Relaxed structures: AgGeTaO5

One point defect at a time was put into AgGeTaO5: Ge vacancy; Ag vacancy; H interstitial. The perfect cell has 32 atoms. Its lattice was held, and the atoms relaxed.

AgGeTaO5 (C2/c), relaxed in r2SCAN+rVV10:
{"group": "C2/c", "cell": {"a": 6.798, "b": 9.018, "c": 7.418, "beta": 114.64}, "sites": [["Ag", "4e", 0, 0.3307, 0.75], ["Ge", "4e", 0, 0.3139, 0.25], ["O", "4e", 0, 0.0648, 0.75], ["O", "8f", 0.1026, 0.2018, 0.1161], ["O", "8f", 0.1977, 0.4311, 0.4151], ["Ta", "4a", 0, 0, 0]]}

A neutral Ge vacancy in AgGeTaO5 (C2/c), 32-atom cell, relaxed in r2SCAN:
31
Lattice="-6.9014 0 -0.0401 0.239 -4.5092 6.7585 0.239 4.5092 6.7585" pbc="T T T"
O -0.95 -0.644 1.559
O -3.408 -0.603 2.805
Ta -1.363 0.024 3.234
O -6.555 0.494 3.683
Ag -4.433 0.982 3.816
O -1.246 -1.664 4.289
O -4.341 2.962 4.46
Ag -5.859 -1.531 5.034
Ge -2.409 -2.726 5.054
O -2.409 0.872 5.054
Ag -2.409 3.092 5.054
O -0.477 2.962 5.647
O -3.572 -1.664 5.819
O -1.645 -3.862 6.138
Ag -0.385 0.982 6.292
O -5.164 0.494 6.384
Ta -3.454 0.024 6.874
O -1.41 -0.603 7.303
O -5.042 3.772 7.349
O -6.443 -2.705 7.427
O -2.957 1.858 7.476
Ge -0.557 -1.652 8.43
Ge -4.021 2.857 8.437
O -3.867 -0.644 8.549
O -1.621 -2.652 9.39
O -5.037 1.804 9.399
O -6.438 -0.737 9.477
Ta -4.811 0.016 10.145
O -2.933 0.647 10.728
O -5.62 0.67 11.792
Ta 0.472 0.016 13.479

A neutral Ge vacancy in AgGeTaO5 (C2/c), 32-atom cell, relaxed in PBEsol:
31
Lattice="-6.8748 0 -0.0344 0.2324 -4.4995 6.767 0.2324 4.4995 6.767" pbc="T T T"
O -0.951 -0.639 1.564
O -3.374 -0.599 2.837
Ta -1.358 0.038 3.233
O -6.51 0.511 3.673
Ag -4.424 0.934 3.904
O -1.212 -1.64 4.323
O -4.321 2.952 4.472
Ag -5.841 -1.542 5.045
Ge -2.404 -2.711 5.062
O -2.404 0.892 5.062
Ag -2.404 3.084 5.062
O -0.487 2.952 5.653
O -3.596 -1.64 5.802
O -1.666 -3.867 6.16
Ag -0.384 0.934 6.22
O -5.173 0.511 6.418
Ta -3.449 0.038 6.892
O -1.433 -0.599 7.287
O -6.428 -2.696 7.414
O -5.031 3.766 7.37
O -2.942 1.858 7.49
Ge -0.567 -1.647 8.424
Ge -4.008 2.852 8.468
O -3.856 -0.639 8.561
O -1.633 -2.642 9.402
O -5.022 1.803 9.444
O -6.419 -0.733 9.487
Ta -4.794 0.003 10.17
O -2.909 0.632 10.732
O -5.609 0.669 11.812
Ta 0.452 0.003 13.489

A neutral Ge vacancy in AgGeTaO5 (C2/c), 32-atom cell, relaxed in r2SCAN+rVV10:
31
Lattice="-6.7982 0 -0.0558 0.2508 -4.5088 6.7445 0.2508 4.5088 6.7445" pbc="T T T"
O -0.923 -0.667 1.557
O -3.36 -0.631 2.827
Ta -1.341 0.02 3.228
O -6.441 0.532 3.643
Ag -4.352 1.005 3.778
O -1.191 -1.664 4.289
O -4.29 2.966 4.446
Ge -2.361 -2.731 5.037
Ag -5.76 -1.512 5.01
O -2.361 0.868 5.037
Ag -2.361 3.102 5.037
O -0.433 2.966 5.629
O -3.532 -1.664 5.786
O -1.621 -3.858 6.146
Ag -0.37 1.005 6.297
O -5.08 0.532 6.376
Ta -3.381 0.02 6.847
O -1.362 -0.631 7.248
O -4.895 3.779 7.297
O -6.295 -2.713 7.424
O -2.844 1.837 7.475
Ge -0.545 -1.668 8.411
Ge -3.926 2.841 8.408
O -3.799 -0.667 8.518
O -1.628 -2.672 9.344
O -4.974 1.796 9.339
O -6.375 -0.73 9.467
Ta -4.735 0.018 10.103
O -2.85 0.65 10.673
O -5.509 0.698 11.754
Ta -6.284 0.018 13.405

A neutral Ag vacancy in AgGeTaO5 (C2/c), 32-atom cell, spin-polarized, relaxed in r2SCAN:
31
Lattice="-6.9014 0 -0.0401 0.239 -4.5092 6.7585 0.239 4.5092 6.7585" pbc="T T T"
O -0.761 -0.646 1.683
O -3.411 -0.472 2.643
Ta -1.521 -0.056 3.388
O -6.731 0.656 3.926
O -1.401 -1.874 4.056
O -4.723 2.695 4.14
Ge -5.859 1.691 5.034
Ge -2.409 -2.899 5.054
O -2.409 0.508 5.054
Ag -2.409 2.871 5.054
O -0.095 2.695 5.967
O -1.532 -3.962 6.122
O -3.416 -1.874 6.052
O -4.988 0.656 6.142
Ta -6.612 -4.436 6.706
Ta -3.297 -0.056 6.72
O -4.863 3.895 7.271
O -1.407 -0.472 7.464
O -2.881 1.813 7.513
O -6.381 -2.699 7.581
Ag -0.629 1.603 8.243
O -4.056 -0.646 8.425
Ge -3.986 2.871 8.384
Ge -0.593 -1.638 8.482
Ag -3.949 -2.906 8.624
O -5.099 1.81 9.245
O -1.697 -2.696 9.353
O 0.284 -0.614 9.595
Ta -4.868 0.073 10.12
O -3.046 0.547 10.744
O -5.62 0.606 11.792

A neutral Ag vacancy in AgGeTaO5 (C2/c), 32-atom cell, spin-polarized, relaxed in PBEsol:
31
Lattice="-6.8748 0 -0.0344 0.2324 -4.4995 6.767 0.2324 4.4995 6.767" pbc="T T T"
O -0.752 -0.648 1.685
O -3.419 -0.438 2.641
Ta -1.519 -0.051 3.385
O -6.703 0.662 3.92
O -1.401 -1.866 4.053
O -4.66 2.695 4.175
Ge -5.841 1.702 5.045
Ge -2.404 -2.896 5.062
O -2.404 0.504 5.062
Ag -2.404 2.837 5.062
O -0.147 2.695 5.949
O -1.54 -3.97 6.141
O -3.406 -1.866 6.072
O -4.979 0.662 6.17
Ta -6.591 -4.425 6.719
Ta -3.288 -0.051 6.74
O -4.856 3.852 7.244
O -1.389 -0.438 7.483
O -2.853 1.803 7.536
O -6.35 -2.694 7.594
Ag -0.611 1.614 8.233
O -4.055 -0.648 8.44
Ge -3.974 2.863 8.395
Ge -0.601 -1.637 8.497
Ag -3.964 -2.885 8.659
O -5.1 1.805 9.264
O -1.722 -2.697 9.355
O 0.281 -0.648 9.647
Ta -4.859 0.074 10.139
O -3.035 0.53 10.751
O -5.609 0.611 11.812

A neutral Ag vacancy in AgGeTaO5 (C2/c), 32-atom cell, spin-polarized, relaxed in r2SCAN+rVV10:
31
Lattice="-6.7982 0 -0.0558 0.2508 -4.5088 6.7445 0.2508 4.5088 6.7445" pbc="T T T"
O -0.74 -0.65 1.674
O -3.373 -0.511 2.665
Ta -1.491 -0.059 3.374
O -6.594 0.688 3.863
O -1.319 -1.857 4.076
O -4.601 2.723 4.157
Ge -2.361 -2.879 5.037
O -2.361 0.534 5.037
Ge -5.76 1.707 5.01
Ag -2.361 2.877 5.037
O -0.122 2.723 5.918
O -3.403 -1.857 5.999
O -1.523 -3.932 6.147
O -4.927 0.688 6.156
Ta -6.498 -4.437 6.674
Ta -3.231 -0.059 6.701
O -4.748 3.859 7.2
O -1.349 -0.511 7.41
O -2.778 1.792 7.515
O -6.218 -2.714 7.58
Ag -0.559 1.583 8.254
O -3.982 -0.65 8.401
Ge -3.905 2.849 8.355
Ge -0.567 -1.659 8.465
Ag -3.913 -2.925 8.565
O -5.052 1.795 9.184
O -1.693 -2.717 9.304
O 0.277 -0.65 9.619
Ta -4.772 0.072 10.09
O -2.949 0.577 10.672
O -5.509 0.645 11.754

A neutral H interstitial in AgGeTaO5 (C2/c), 32-atom cell, relaxed in r2SCAN:
33
Lattice="-6.9014 0 -0.0401 0.239 -4.5092 6.7585 0.239 4.5092 6.7585" pbc="T T T"
O -0.603 -0.726 1.802
H -6.74 -1.199 2.14
O -3.333 -0.561 2.629
Ta -1.671 0.087 3.47
O -6.738 0.626 3.972
O -4.797 2.743 4.116
O -1.355 -1.787 4.208
O -2.49 0.635 5.043
Ge -2.455 -2.823 5.13
Ag -5.951 -1.458 5.137
Ge -5.888 1.72 5.051
Ag -2.495 3.027 5.127
O -0.131 2.751 5.94
O -3.623 -1.805 5.957
O -5.041 0.671 6.163
O -1.59 -3.849 6.279
Ta -3.263 -0.024 6.761
O -4.862 3.895 7.246
O -1.435 -0.675 7.251
O -6.298 -2.703 7.53
O -2.866 1.83 7.48
Ge -3.985 2.861 8.349
Ge -0.553 -1.669 8.391
O -4.019 -0.531 8.439
Ag -4.083 -2.953 8.541
Ag -1 1.354 8.871
O -1.655 -2.713 9.281
O -5.114 1.92 9.326
O 0.248 -0.558 9.494
Ta -4.847 0.063 10.082
O -3.019 0.608 10.758
O -5.686 0.654 11.76
Ta -6.406 0.04 13.383

A neutral H interstitial in AgGeTaO5 (C2/c), 32-atom cell, relaxed in PBEsol:
33
Lattice="-6.8748 0 -0.0344 0.2324 -4.4995 6.767 0.2324 4.4995 6.767" pbc="T T T"
O -0.555 -0.734 1.814
H -6.7 -1.307 2.141
O -3.309 -0.489 2.561
Ta -1.652 0.088 3.461
O -6.698 0.567 4.033
O -1.382 -1.794 4.195
O -2.505 0.621 5.029
Ge -5.881 1.733 5.079
Ag -2.493 3.004 5.102
Ge -2.473 -2.807 5.191
Ag -5.956 -1.461 5.158
O -0.205 2.763 5.913
O -3.692 -1.777 5.958
O -5.007 0.736 6.231
O -1.583 -3.801 6.37
Ta -3.253 -0.021 6.77
O -1.438 -0.727 7.173
O -4.847 3.832 7.165
O -6.193 -2.71 7.545
O -2.777 1.825 7.487
Ge -0.521 -1.666 8.347
Ge -3.942 2.863 8.315
O -3.968 -0.503 8.473
Ag -4.111 -2.93 8.674
Ag -1.142 1.288 9.023
O -1.594 -2.695 9.304
O -5.071 1.951 9.346
O 0.253 -0.489 9.426
Ta -4.851 0.103 10.097
O -3.03 0.562 10.837
O -4.576 -1.751 10.864
O -5.717 0.652 11.762
Ta -6.398 0.025 13.418

A neutral H interstitial in AgGeTaO5 (C2/c), 32-atom cell, relaxed in r2SCAN+rVV10:
33
Lattice="-6.7982 0 -0.0558 0.2508 -4.5088 6.7445 0.2508 4.5088 6.7445" pbc="T T T"
O -0.585 -0.745 1.794
H -6.642 -1.269 2.106
O -3.302 -0.584 2.649
Ta -1.631 0.084 3.451
O -6.597 0.657 3.906
O -4.681 2.766 4.114
O -1.296 -1.774 4.214
O -2.435 0.651 5.024
Ge -5.784 1.736 5.026
Ge -2.41 -2.804 5.128
Ag -5.859 -1.437 5.123
Ag -2.436 3.046 5.091
O -3.589 -1.786 5.931
O -0.148 2.759 5.914
O -4.968 0.697 6.168
O -1.579 -3.829 6.3
Ta -3.19 -0.014 6.738
O -1.365 -0.695 7.191
O -4.744 3.875 7.172
O -6.155 -2.72 7.512
O -2.768 1.826 7.467
Ge -3.905 2.854 8.313
Ge -0.525 -1.684 8.364
O -3.928 -0.535 8.416
Ag -4.011 -2.963 8.537
Ag -0.982 1.317 8.895
O -1.642 -2.729 9.232
O -5.059 1.914 9.264
O 0.245 -0.59 9.503
Ta -4.756 0.073 10.05
O -2.934 0.646 10.704
O -5.589 0.671 11.719
Ta -6.282 0.036 13.345
